Relaxed structures: Zr2TaCo2Si3

One point defect at a time was put into Zr2TaCo2Si3: Si vacancy (site 3 of 3); Ta vacancy. The perfect cell has 48 atoms. Its lattice was held, and the atoms relaxed.

A neutral Si vacancy (site 3 of 3) in Zr2TaCo2Si3 (Cmc21), 48-atom cell, relaxed in PBEsol:
47
Lattice="5.5995 4.9353 0 -5.5995 4.9353 0 0 0 12.6378" pbc="T T T"
Si -3.733 6.081 0.516
Si -0.003 6.065 0.488
Si 3.736 6.065 0.488
Co -0.012 2.245 1.037
Co -1.855 7.181 1.037
Co 1.866 7.176 1.007
Zr -1.871 4.246 1.465
Zr 1.866 4.239 1.461
Zr 0.004 9.181 1.465
Si -3.733 3.353 3.213
Si -0.004 3.368 3.21
Si 3.737 3.368 3.21
Zr -3.733 6.296 3.177
Zr -0.001 6.283 3.174
Zr 3.734 6.283 3.174
Ta 1.866 4.233 4.847
Ta -1.868 4.207 4.868
Ta 0.001 9.142 4.868
Co 0.003 2.174 5.254
Co -1.87 7.109 5.254
Co 1.866 7.084 5.273
Si -3.733 5.953 5.761
Si -0.02 5.982 5.794
Si 3.753 5.982 5.794
Si -3.733 3.8 6.835
Si -0.045 3.815 6.829
Si 3.778 3.815 6.829
Co 1.866 2.776 7.141
Co -1.869 2.674 7.364
Co 0.003 7.61 7.364
Zr 0.087 0.74 7.813
Zr 1.866 5.611 7.814
Zr -1.953 5.676 7.813
Zr -3.733 3.485 9.491
Zr 0.127 3.518 9.494
Zr 3.606 3.518 9.494
Si -0.048 6.488 9.537
Si 3.781 6.488 9.537
Ta 1.866 5.639 11.15
Ta 0.059 0.768 11.205
Ta -1.925 5.703 11.205
Co -1.876 2.756 11.572
Co 1.866 2.787 11.627
Co 0.01 7.691 11.572
Si -3.733 3.923 12.078
Si -0.03 3.9 12.089
Si 3.763 3.9 12.089

A neutral Ta vacancy in Zr2TaCo2Si3 (Cmc21), 48-atom cell, relaxed in PBEsol:
47
Lattice="5.5995 4.9353 0 -5.5995 4.9353 0 0 0 12.6378" pbc="T T T"
Si -3.733 6.069 0.522
Si 0.01 6.071 0.483
Si 3.723 6.071 0.483
Co -0.014 2.233 1.023
Co -1.852 7.169 1.023
Co 1.866 7.17 1.05
Zr 1.866 4.221 1.421
Zr -1.845 4.236 1.491
Zr -0.021 9.171 1.491
Si -3.733 3.343 3.211
Zr -3.733 6.319 3.197
Zr -0.069 6.342 3.16
Zr 3.802 6.342 3.16
Si 0.071 3.449 3.309
Si 3.662 3.449 3.309
Ta -1.898 4.202 4.868
Ta 0.031 9.137 4.868
Co -0.049 2.135 5.247
Co -1.818 7.07 5.247
Co 1.866 7.091 5.295
Si 0.028 5.925 5.749
Si 3.705 5.925 5.749
Si -3.733 6.015 5.812
Si -3.733 3.808 6.828
Si 0.037 3.761 6.768
Si 3.696 3.761 6.768
Co -1.857 2.699 7.291
Co -0.009 7.635 7.291
Co 1.866 2.696 7.447
Zr -0.018 0.681 7.775
Zr -1.848 5.617 7.775
Zr 1.866 5.604 7.779
Zr -3.733 3.583 9.498
Zr 0.003 3.581 9.484
Zr 3.73 3.581 9.484
Si -3.733 6.49 9.534
Si 0.004 6.504 9.51
Si 3.728 6.504 9.51
Ta -0.001 0.737 11.18
Ta -1.866 5.672 11.18
Ta 1.866 5.666 11.163
Co -1.871 2.781 11.565
Co 1.866 2.77 11.587
Co 0.005 7.716 11.565
Si -3.733 3.903 12.114
Si -0.003 3.898 12.095
Si 3.736 3.898 12.095
